Relaxed structures: FeB

Biaxial strain was applied to FeB in the (001) plane. Positive strain is tensile. The atoms and the rest of the lattice relaxed, so that the only stress is the imposed one.

FeB (Pnma), -1.6% biaxial strain in the (001) plane, spin-polarized, relaxed in PBEsol (GPAW):
{"group": "Pnma", "cell": {"a": 5.271, "b": 2.892, "c": 4.024}, "sites": [["B", "4c", 0.035, 0.25, 0.88], ["Fe", "4c", 0.1769, 0.25, 0.3777]]}

FeB (Pnma), -0.8% biaxial strain in the (001) plane, spin-polarized, relaxed in PBEsol (GPAW):
{"group": "Pnma", "cell": {"a": 5.314, "b": 2.915, "c": 3.995}, "sites": [["B", "4c", 0.0349, 0.25, 0.8799], ["Fe", "4c", 0.1774, 0.25, 0.3786]]}

FeB (Pnma), +0.8% biaxial strain in the (001) plane, spin-polarized, relaxed in PBEsol (GPAW):
{"group": "Pnma", "cell": {"a": 5.4, "b": 2.962, "c": 3.945}, "sites": [["B", "4c", 0.0346, 0.25, 0.8799], ["Fe", "4c", 0.1783, 0.25, 0.3801]]}

FeB (Pnma), +1.6% biaxial strain in the (001) plane, spin-polarized, relaxed in PBEsol (GPAW):
{"group": "Pnma", "cell": {"a": 5.442, "b": 2.986, "c": 3.922}, "sites": [["B", "4c", 0.0343, 0.25, 0.88], ["Fe", "4c", 0.1788, 0.25, 0.3806]]}

FeB (Pnma), +1.6% biaxial strain in the (001) plane, other dimensions held, spin-polarized, relaxed in PBEsol (GPAW):
{"group": "Pnma", "cell": {"a": 5.442, "b": 2.986, "c": 3.969}, "sites": [["B", "4c", 0.0344, 0.25, 0.8806], ["Fe", "4c", 0.1785, 0.25, 0.3802]]}
